Relaxed structures: BaNi3

Films of BaNi3 with (11-20) faces were cut to different thicknesses. Each has the bulk's composition, and bare surfaces. The in-plane lattice was held at the bulk's, and all atoms relaxed.

BaNi3 (R-3m), relaxed in r2SCAN+rVV10:
{"group": "R-3m", "cell": {"a": 4.067, "c": 15.822}, "sites": [["Ba", "3a", 0, 0, 0], ["Ni", "3b", 0, 0, 0.5], ["Ni", "6c", 0, 0, 0.1804]]}

The (11-20) surface of BaNi3 (R-3m), 4.1 Å film, spin-polarized, relaxed in r2SCAN:
8
Lattice="7.1037 -0.0382 0 -2.3779 5.3033 0 0 0 15.0312" pbc="T T F"
Ba 2.363 2.633 6.236
Ni -1.189 2.652 6.508
Ni 4.546 0.673 6.576
Ni 0.18 4.592 6.576
Ni 3.552 -0.019 8.523
Ni 4.92 1.921 8.455
Ni -0.195 3.344 8.455
Ba 0 0 8.795

The (11-20) surface of BaNi3 (R-3m), 4.1 Å film, spin-polarized, relaxed in PBEsol:
8
Lattice="7.0207 0.0037 0 -2.3193 5.2343 0 0 0 15.0312" pbc="T T F"
Ba 2.351 2.619 6.348
Ni -1.16 2.617 6.538
Ni 4.499 0.69 6.563
Ni 0.202 4.548 6.563
Ni 3.51 0.002 8.493
Ni 4.872 1.933 8.468
Ni -0.171 3.305 8.468
Ba 0 0 8.684

The (11-20) surface of BaNi3 (R-3m), 4.1 Å film, spin-polarized, relaxed in r2SCAN+rVV10:
8
Lattice="7.0622 -0.0287 0 -2.3571 5.2707 0 0 0 15.0312" pbc="T T F"
Ba 2.353 2.621 6.232
Ni -1.179 2.635 6.506
Ni 4.525 0.669 6.579
Ni 0.18 4.573 6.579
Ni 3.531 -0.014 8.525
Ni 4.89 1.923 8.452
Ni -0.185 3.319 8.452
Ba 0 0 8.799

The (11-20) surface of BaNi3 (R-3m), 6.1 Å film, spin-polarized, relaxed in r2SCAN:
12
Lattice="7.1037 -0.0382 0 -2.3779 5.3033 0 0 0 17.0624" pbc="T T F"
Ba 2.363 2.633 6.122
Ni -1.189 2.652 6.548
Ni 4.487 0.734 6.561
Ni 0.238 4.531 6.561
Ba 0 0 8.531
Ni 3.552 -0.019 8.531
Ni 4.903 1.942 8.531
Ni -0.177 3.323 8.531
Ni 4.487 0.734 10.501
Ni -1.189 2.652 10.514
Ni 0.238 4.531 10.501
Ba 2.363 2.633 10.94

The (11-20) surface of BaNi3 (R-3m), 6.1 Å film, spin-polarized, relaxed in PBEsol:
12
Lattice="7.0207 0.0037 0 -2.3193 5.2343 0 0 0 17.0624" pbc="T T F"
Ba 2.351 2.619 6.217
Ni 4.457 0.735 6.575
Ni -1.16 2.617 6.586
Ni 0.245 4.503 6.575
Ba 0 0 8.531
Ni 3.51 0.002 8.531
Ni 4.818 1.972 8.531
Ni -0.117 3.266 8.531
Ni 4.457 0.735 10.487
Ni -1.16 2.617 10.476
Ni 0.245 4.503 10.487
Ba 2.351 2.619 10.846

The (11-20) surface of BaNi3 (R-3m), 6.1 Å film, spin-polarized, relaxed in r2SCAN+rVV10:
12
Lattice="7.0622 -0.0287 0 -2.3571 5.2707 0 0 0 17.0624" pbc="T T F"
Ba 2.353 2.621 6.137
Ni 4.471 0.728 6.565
Ni -1.179 2.635 6.553
Ni 0.234 4.514 6.565
Ba 0 0 8.531
Ni 3.531 -0.014 8.531
Ni 4.869 1.944 8.531
Ni -0.164 3.298 8.531
Ni 4.471 0.728 10.497
Ni -1.179 2.635 10.51
Ni 0.234 4.514 10.497
Ba 2.353 2.621 10.926

The (11-20) surface of BaNi3 (R-3m), 8.1 Å film, relaxed in r2SCAN:
16
Lattice="7.1037 -0.0382 0 -2.3779 5.3033 0 0 0 19.0937" pbc="T T F"
Ba 2.363 2.633 6.107
Ni 4.487 0.716 6.584
Ni -1.189 2.652 6.602
Ni 0.238 4.549 6.584
Ba 0 0 8.404
Ni 3.552 -0.019 8.564
Ni 4.915 1.904 8.55
Ni -0.189 3.361 8.55
Ni 4.551 0.69 10.544
Ni -1.189 2.652 10.53
Ni 0.174 4.575 10.544
Ba 2.363 2.633 10.69
Ni 3.552 -0.019 12.492
Ni 4.979 1.879 12.51
Ni -0.253 3.386 12.51
Ba 0 0 12.986

The (11-20) surface of BaNi3 (R-3m), 8.1 Å film, relaxed in PBEsol:
16
Lattice="7.0207 0.0037 0 -2.3193 5.2343 0 0 0 19.0937" pbc="T T F"
Ba 2.351 2.619 6.203
Ni 4.455 0.72 6.587
Ni -1.16 2.617 6.604
Ni 0.247 4.518 6.587
Ba 0 0 8.419
Ni 3.51 0.002 8.565
Ni 4.861 1.922 8.552
Ni -0.159 3.316 8.552
Ni 4.511 0.701 10.542
Ni -1.16 2.617 10.528
Ni 0.19 4.537 10.542
Ba 2.351 2.619 10.675
Ni 3.51 0.002 12.49
Ni 4.917 1.902 12.507
Ni -0.215 3.336 12.507
Ba 0 0 12.891

The (11-20) surface of BaNi3 (R-3m), 8.1 Å film, relaxed in r2SCAN+rVV10:
16
Lattice="7.0622 -0.0287 0 -2.3571 5.2707 0 0 0 19.0937" pbc="T T F"
Ba 2.353 2.621 6.122
Ni 4.47 0.711 6.589
Ni -1.179 2.635 6.605
Ni 0.235 4.531 6.589
Ba 0 0 8.419
Ni 3.531 -0.014 8.566
Ni 4.884 1.905 8.551
Ni -0.179 3.337 8.551
Ni 4.531 0.687 10.542
Ni -1.179 2.635 10.528
Ni 0.174 4.555 10.542
Ba 2.353 2.621 10.675
Ni 3.531 -0.014 12.488
Ni 4.945 1.882 12.505
Ni -0.24 3.361 12.505
Ba 0 0 12.971

The (11-20) surface of BaNi3 (R-3m), 10.2 Å film, relaxed in r2SCAN:
20
Lattice="7.1037 -0.0382 0 -2.3779 5.3033 0 0 0 21.1249" pbc="T T F"
Ba 2.363 2.633 6.046
Ni 4.468 0.741 6.582
Ni -1.189 2.652 6.597
Ni 0.258 4.524 6.582
Ba 0 0 8.34
Ni 3.552 -0.019 8.558
Ni 4.925 1.909 8.553
Ni -0.199 3.356 8.553
Ni 4.501 0.731 10.562
Ba 2.363 2.633 10.562
Ni -1.189 2.652 10.562
Ni 0.225 4.534 10.562
Ni 3.552 -0.019 12.566
Ni 4.925 1.909 12.572
Ni -0.199 3.356 12.572
Ba 0 0 12.785
Ni 4.468 0.741 14.543
Ni -1.189 2.652 14.528
Ni 0.258 4.524 14.543
Ba 2.363 2.633 15.079

The (11-20) surface of BaNi3 (R-3m), 10.2 Å film, relaxed in PBEsol:
20
Lattice="7.0207 0.0037 0 -2.3193 5.2343 0 0 0 21.1249" pbc="T T F"
Ba 2.351 2.619 6.153
Ni 4.44 0.741 6.587
Ni -1.16 2.617 6.603
Ni 0.262 4.497 6.587
Ba 0 0 8.38
Ni 3.51 0.002 8.564
Ni 4.866 1.929 8.557
Ni -0.165 3.309 8.557
Ni 4.462 0.741 10.562
Ni -1.16 2.617 10.562
Ba 2.351 2.619 10.562
Ni 0.239 4.497 10.562
Ni 3.51 0.002 12.561
Ni 4.866 1.929 12.568
Ni -0.165 3.309 12.568
Ba 0 0 12.745
Ni 4.44 0.741 14.538
Ni -1.16 2.617 14.522
Ni 0.262 4.497 14.538
Ba 2.351 2.619 14.972

The (11-20) surface of BaNi3 (R-3m), 10.2 Å film, relaxed in r2SCAN+rVV10:
20
Lattice="7.0622 -0.0287 0 -2.3571 5.2707 0 0 0 21.1249" pbc="T T F"
Ba 2.353 2.621 6.072
Ni 4.453 0.733 6.591
Ni -1.179 2.635 6.604
Ni 0.252 4.509 6.591
Ba 0 0 8.366
Ni 3.531 -0.014 8.564
Ni 4.892 1.911 8.558
Ni -0.187 3.331 8.558
Ni 4.481 0.727 10.562
Ni -1.179 2.635 10.562
Ba 2.353 2.621 10.562
Ni 0.224 4.515 10.562
Ni 3.531 -0.014 12.561
Ni 4.892 1.911 12.567
Ni -0.187 3.331 12.567
Ba 0 0 12.759
Ni 4.453 0.733 14.534
Ni -1.179 2.635 14.521
Ni 0.252 4.509 14.534
Ba 2.353 2.621 15.053
